Relaxed structures: V2WMoS8

Biaxial strain was applied to V2WMoS8 in the (0001) plane. Positive strain is tensile. The atoms and the rest of the lattice relaxed, so that the only stress is the imposed one.

V2WMoS8 (P-6m2), spin-polarized, relaxed in rev-vdW-DF2 (VASP):
{"group": "P-6m2", "cell": {"a": 3.165, "c": 24.178}, "sites": [["Mo", "1a", 0, 0, 0], ["S", "2g", 0, 0, 0.1883], ["S", "2g", 0, 0, 0.3108], ["S", "2h", "1/3", "2/3", 0.0648], ["S", "2h", "1/3", "2/3", 0.4348], ["V", "2h", "1/3", "2/3", 0.2495], ["W", "1b", 0, 0, 0.5]]}

V2WMoS8 (P-6m2), spin-polarized, relaxed in LDA (SIESTA) (doubtful):
{"group": "P-6m2", "cell": {"a": 3.117, "c": 23.236}, "sites": [["Mo", "1a", 0, 0, 0], ["S", "2g", 0, 0, 0.1862], ["S", "2g", 0, 0, 0.313], ["S", "2h", "1/3", "2/3", 0.0673], ["S", "2h", "1/3", "2/3", 0.4324], ["V", "2h", "1/3", "2/3", 0.2496], ["W", "1b", 0, 0, 0.5]]}

V2WMoS8 (P-6m2), -1.5% biaxial strain in the (0001) plane, spin-polarized, relaxed in rev-vdW-DF2 (VASP):
{"group": "P-6m2", "cell": {"a": 3.117, "c": 24.333}, "sites": [["Mo", "1a", 0, 0, 0], ["S", "2g", 0, 0, 0.1882], ["S", "2g", 0, 0, 0.311], ["S", "2h", "1/3", "2/3", 0.0651], ["S", "2h", "1/3", "2/3", 0.4344], ["V", "2h", "1/3", "2/3", 0.2495], ["W", "1b", 0, 0, 0.5]]}

V2WMoS8 (P-6m2), -1.5% biaxial strain in the (0001) plane, spin-polarized, relaxed in LDA (SIESTA) (doubtful):
{"group": "P-6m2", "cell": {"a": 3.07, "c": 23.391}, "sites": [["Mo", "1a", 0, 0, 0], ["S", "2g", 0, 0, 0.186], ["S", "2g", 0, 0, 0.3133], ["S", "2h", "1/3", "2/3", 0.0676], ["S", "2h", "1/3", "2/3", 0.432], ["V", "2h", "1/3", "2/3", 0.2496], ["W", "1b", 0, 0, 0.5]]}

V2WMoS8 (P-6m2), -0.75% biaxial strain in the (0001) plane, spin-polarized, relaxed in rev-vdW-DF2 (VASP):
{"group": "P-6m2", "cell": {"a": 3.141, "c": 24.257}, "sites": [["Mo", "1a", 0, 0, 0], ["S", "2g", 0, 0, 0.1883], ["S", "2g", 0, 0, 0.3109], ["S", "2h", "1/3", "2/3", 0.065], ["S", "2h", "1/3", "2/3", 0.4346], ["V", "2h", "1/3", "2/3", 0.2495], ["W", "1b", 0, 0, 0.5]]}

V2WMoS8 (P-6m2), -0.75% biaxial strain in the (0001) plane, spin-polarized, relaxed in LDA (SIESTA) (doubtful):
{"group": "P-6m2", "cell": {"a": 3.093, "c": 23.316}, "sites": [["Mo", "1a", 0, 0, 0], ["S", "2g", 0, 0, 0.186], ["S", "2g", 0, 0, 0.313], ["S", "2h", "1/3", "2/3", 0.0675], ["S", "2h", "1/3", "2/3", 0.4322], ["V", "2h", "1/3", "2/3", 0.2495], ["W", "1b", 0, 0, 0.5]]}

V2WMoS8 (P-6m2), +0.75% biaxial strain in the (0001) plane, spin-polarized, relaxed in rev-vdW-DF2 (VASP):
{"group": "P-6m2", "cell": {"a": 3.189, "c": 24.099}, "sites": [["Mo", "1a", 0, 0, 0], ["S", "2g", 0, 0, 0.1884], ["S", "2g", 0, 0, 0.3107], ["S", "2h", "1/3", "2/3", 0.0647], ["S", "2h", "1/3", "2/3", 0.4349], ["V", "2h", "1/3", "2/3", 0.2495], ["W", "1b", 0, 0, 0.5]]}

V2WMoS8 (P-6m2), +0.75% biaxial strain in the (0001) plane, spin-polarized, relaxed in LDA (SIESTA) (doubtful):
{"group": "P-6m2", "cell": {"a": 3.14, "c": 23.162}, "sites": [["Mo", "1a", 0, 0, 0], ["S", "2g", 0, 0, 0.1864], ["S", "2g", 0, 0, 0.3129], ["S", "2h", "1/3", "2/3", 0.0672], ["S", "2h", "1/3", "2/3", 0.4325], ["V", "2h", "1/3", "2/3", 0.2496], ["W", "1b", 0, 0, 0.5]]}

V2WMoS8 (P-6m2), +1.5% biaxial strain in the (0001) plane, spin-polarized, relaxed in rev-vdW-DF2 (VASP):
{"group": "P-6m2", "cell": {"a": 3.212, "c": 24.024}, "sites": [["Mo", "1a", 0, 0, 0], ["S", "2g", 0, 0, 0.1884], ["S", "2g", 0, 0, 0.3107], ["S", "2h", "1/3", "2/3", 0.0646], ["S", "2h", "1/3", "2/3", 0.4351], ["V", "2h", "1/3", "2/3", 0.2495], ["W", "1b", 0, 0, 0.5]]}

V2WMoS8 (P-6m2), +1.5% biaxial strain in the (0001) plane, spin-polarized, relaxed in LDA (SIESTA) (doubtful):
{"group": "P-6m2", "cell": {"a": 3.163, "c": 23.091}, "sites": [["Mo", "1a", 0, 0, 0], ["S", "2g", 0, 0, 0.1866], ["S", "2g", 0, 0, 0.3129], ["S", "2h", "1/3", "2/3", 0.0671], ["S", "2h", "1/3", "2/3", 0.4327], ["V", "2h", "1/3", "2/3", 0.2498], ["W", "1b", 0, 0, 0.5]]}

V2WMoS8 (P-6m2), +1.5% biaxial strain in the (0001) plane, other dimensions held, spin-polarized, relaxed in rev-vdW-DF2 (VASP):
{"group": "P-6m2", "cell": {"a": 3.212, "c": 24.176}, "sites": [["Mo", "1a", 0, 0, 0], ["S", "2g", 0, 0, 0.1888], ["S", "2g", 0, 0, 0.3104], ["S", "2h", "1/3", "2/3", 0.0642], ["S", "2h", "1/3", "2/3", 0.4354], ["V", "2h", "1/3", "2/3", 0.2495], ["W", "1b", 0, 0, 0.5]]}

V2WMoS8 (P-6m2), +1.5% biaxial strain in the (0001) plane, other dimensions held, spin-polarized, relaxed in LDA (SIESTA) (doubtful):
{"group": "P-6m2", "cell": {"a": 3.163, "c": 23.24}, "sites": [["Mo", "1a", 0, 0, 0], ["S", "2g", 0, 0, 0.187], ["S", "2g", 0, 0, 0.3126], ["S", "2h", "1/3", "2/3", 0.0667], ["S", "2h", "1/3", "2/3", 0.4331], ["V", "2h", "1/3", "2/3", 0.2498], ["W", "1b", 0, 0, 0.5]]}
